NdRh6Ge4 (P-6m2)

NdRh6Ge4 was derived from LaRh6Ge4 (P-6m2) by replacing La by Nd.

Method
VASP relaxed the cell in r2SCAN, with PBE PAW potentials (Ge_d, Rh_pv, Nd_3), a 500 eV cutoff, Gaussian smearing of 0.1 eV. A copy was also relaxed with the machine-learned potential SevenNet-0.

Computing times, on virtual CPUs of a shared Intel Xeon server
Method | k-points | One run
r2SCAN (VASP) | 6×6×9 | 2.6 min on 4 CPUs
rMS-RPBEl (VASP) | 6×6×9 | 3.5 min on 4 CPUs
TPSS (VASP) | 6×6×9 | 5.2 min on 1 CPU
SevenNet-0 | n/a | under 1 s on 1 CPU
One run is the wall time to compute the 11-atom cell from scratch, at fixed geometry with those k-points, plus any analysis of its bands, orbitals and charges, which differs between methods.

r2SCAN: The 4f electrons are frozen in the core as in Nd3+, so there are no 4f levels or moments. The density of states is a broadened average over interpolated bands, and can be 20% or more from the value at the Fermi level itself.

Properties
Property | r2SCAN | SevenNet-0
Formation energy (eV/atom) | −0.785 | −0.766
Volume per atom (Å³) | 15.61 | 16.06
Bulk modulus (GPa) | n/a | 168
Density of states within 0.4 eV of E_F (states/eV per atom) | 0.40 | n/a

It has no band gap in r2SCAN, and the states at the Fermi level are mainly Rh d.

Experiment
The measured lattice constant a is 7.1436 Å (Zhang et al., 2025), while r2SCAN gives 7.164 Å. The measured lattice constant c is 3.8368 Å (Zhang et al., 2025), while r2SCAN gives 3.864 Å.

Stability
At 0 K, SevenNet-0 finds no imaginary vibration in a supercell of 22 atoms.

Structure
The crystal is hexagonal (P-6m2). Its primitive cell in extended XYZ format, in Å:
11
Lattice="7.1638 0 0 -3.5819 6.204 0 0 0 3.8635" pbc="T T T"
Ge 0 4.136 0
Ge 5.029 1.233 1.932
Ge 2.135 1.233 1.932
Ge 3.582 3.739 1.932
Rh 2.146 2.897 0
Rh 5.018 2.897 0
Rh 3.582 0.41 0
Rh -1.426 4.96 1.932
Rh 1.426 4.96 1.932
Rh 0 2.489 1.932
Nd 0 0 0